Relaxed structures: Co3NiMn4

In Co3NiMn4, every Ni atom was replaced by Fe, Pd or Pt. Each began in the structure of Co3NiMn4, and the atoms and the lattice relaxed within its symmetry.

Co3NiMn4 (Im-3m), spin-polarized, relaxed in MS0 (VASP):
{"group": "Im-3m", "cell": {"a": 5.696}, "sites": [["Co", "6b", 0, 0, 0.5], ["Mn", "8c", 0.25, 0.25, 0.25], ["Ni", "2a", 0, 0, 0]]}

Co3NiMn4 (Im-3m), spin-polarized, relaxed in r2SCAN+rVV10 (our DFT code):
{"group": "Im-3m", "cell": {"a": 5.703}, "sites": [["Co", "6b", 0, 0, 0.5], ["Mn", "8c", 0.25, 0.25, 0.25], ["Ni", "2a", 0, 0, 0]]}

Co3NiMn4 (Im-3m), spin-polarized, relaxed in HISS (our DFT code) (doubtful):
{"group": "Im-3m", "cell": {"a": 6.086}, "sites": [["Co", "6b", 0, 0, 0.5], ["Mn", "8c", 0.25, 0.25, 0.25], ["Ni", "2a", 0, 0, 0]]}

FeCo3Mn4 (Im-3m), spin-polarized, relaxed in PBEsol (our DFT code):
{"group": "Im-3m", "cell": {"a": 5.6}, "sites": [["Co", "6b", 0, 0, 0.5], ["Fe", "2a", 0, 0, 0], ["Mn", "8c", 0.25, 0.25, 0.25]]}

FeCo3Mn4 (Im-3m), spin-polarized, relaxed in r2SCAN+rVV10 (our DFT code) (doubtful):
{"group": "Im-3m", "cell": {"a": 5.704}, "sites": [["Co", "6b", 0, 0, 0.5], ["Fe", "2a", 0, 0, 0], ["Mn", "8c", 0.25, 0.25, 0.25]]}

FeCo3Mn4 (Im-3m), spin-polarized, relaxed in HSE06 (our DFT code) (doubtful):
{"group": "Im-3m", "cell": {"a": 6.049}, "sites": [["Co", "6b", 0, 0, 0.5], ["Fe", "2a", 0, 0, 0], ["Mn", "8c", 0.25, 0.25, 0.25]]}

Co3PdMn4 (Im-3m), spin-polarized, relaxed in PBEsol (our DFT code):
{"group": "Im-3m", "cell": {"a": 5.77}, "sites": [["Co", "6b", 0, 0, 0.5], ["Mn", "8c", 0.25, 0.25, 0.25], ["Pd", "2a", 0, 0, 0]]}

Co3PdMn4 (Im-3m), spin-polarized, relaxed in r2SCAN+rVV10 (our DFT code):
{"group": "Im-3m", "cell": {"a": 5.82}, "sites": [["Co", "6b", 0, 0, 0.5], ["Mn", "8c", 0.25, 0.25, 0.25], ["Pd", "2a", 0, 0, 0]]}

Co3PdMn4 (Im-3m), spin-polarized, relaxed in HSE06 (our DFT code) (doubtful):
{"group": "Im-3m", "cell": {"a": 6.14}, "sites": [["Co", "6b", 0, 0, 0.5], ["Mn", "8c", 0.25, 0.25, 0.25], ["Pd", "2a", 0, 0, 0]]}

Co3PtMn4 (Im-3m), spin-polarized, relaxed in PBEsol (our DFT code):
{"group": "Im-3m", "cell": {"a": 5.781}, "sites": [["Co", "6b", 0, 0, 0.5], ["Mn", "8c", 0.25, 0.25, 0.25], ["Pt", "2a", 0, 0, 0]]}

Co3PtMn4 (Im-3m), spin-polarized, relaxed in LDA (VASP):
{"group": "Im-3m", "cell": {"a": 5.714}, "sites": [["Co", "6b", 0, 0, 0.5], ["Mn", "8c", 0.25, 0.25, 0.25], ["Pt", "2a", 0, 0, 0]]}

Co3PtMn4 (Im-3m), spin-polarized, relaxed in MS0 (VASP):
{"group": "Im-3m", "cell": {"a": 5.818}, "sites": [["Co", "6b", 0, 0, 0.5], ["Mn", "8c", 0.25, 0.25, 0.25], ["Pt", "2a", 0, 0, 0]]}

Co3PtMn4 (Im-3m), spin-polarized, relaxed in r2SCAN+rVV10 (our DFT code):
{"group": "Im-3m", "cell": {"a": 5.827}, "sites": [["Co", "6b", 0, 0, 0.5], ["Mn", "8c", 0.25, 0.25, 0.25], ["Pt", "2a", 0, 0, 0]]}

Co3PtMn4 (Im-3m), spin-polarized, relaxed in HISS (our DFT code) (doubtful):
{"group": "Im-3m", "cell": {"a": 6.193}, "sites": [["Co", "6b", 0, 0, 0.5], ["Mn", "8c", 0.25, 0.25, 0.25], ["Pt", "2a", 0, 0, 0]]}

Co3PtMn4 (Im-3m), spin-polarized, relaxed in HSE06 (our DFT code) (doubtful):
{"group": "Im-3m", "cell": {"a": 6.13}, "sites": [["Co", "6b", 0, 0, 0.5], ["Mn", "8c", 0.25, 0.25, 0.25], ["Pt", "2a", 0, 0, 0]]}

Co3PdMn4 (Im-3m), held on the lattice of Co3NiMn4, spin-polarized, relaxed in r2SCAN (our DFT code):
{"group": "Im-3m", "cell": {"a": 5.722}, "sites": [["Co", "6b", 0, 0, 0.5], ["Mn", "8c", 0.25, 0.25, 0.25], ["Pd", "2a", 0, 0, 0]]}

Co3PdMn4 (Im-3m), held on the lattice of Co3NiMn4, spin-polarized, relaxed in PBEsol (our DFT code):
{"group": "Im-3m", "cell": {"a": 5.656}, "sites": [["Co", "6b", 0, 0, 0.5], ["Mn", "8c", 0.25, 0.25, 0.25], ["Pd", "2a", 0, 0, 0]]}

Co3PdMn4 (Im-3m), held on the lattice of Co3NiMn4, spin-polarized, relaxed in r2SCAN+rVV10 (our DFT code):
{"group": "Im-3m", "cell": {"a": 5.703}, "sites": [["Co", "6b", 0, 0, 0.5], ["Mn", "8c", 0.25, 0.25, 0.25], ["Pd", "2a", 0, 0, 0]]}

Co3PdMn4 (Im-3m), held on the lattice of Co3NiMn4, spin-polarized, relaxed in HSE06 (our DFT code):
{"group": "Im-3m", "cell": {"a": 5.91}, "sites": [["Co", "6b", 0, 0, 0.5], ["Mn", "8c", 0.25, 0.25, 0.25], ["Pd", "2a", 0, 0, 0]]}
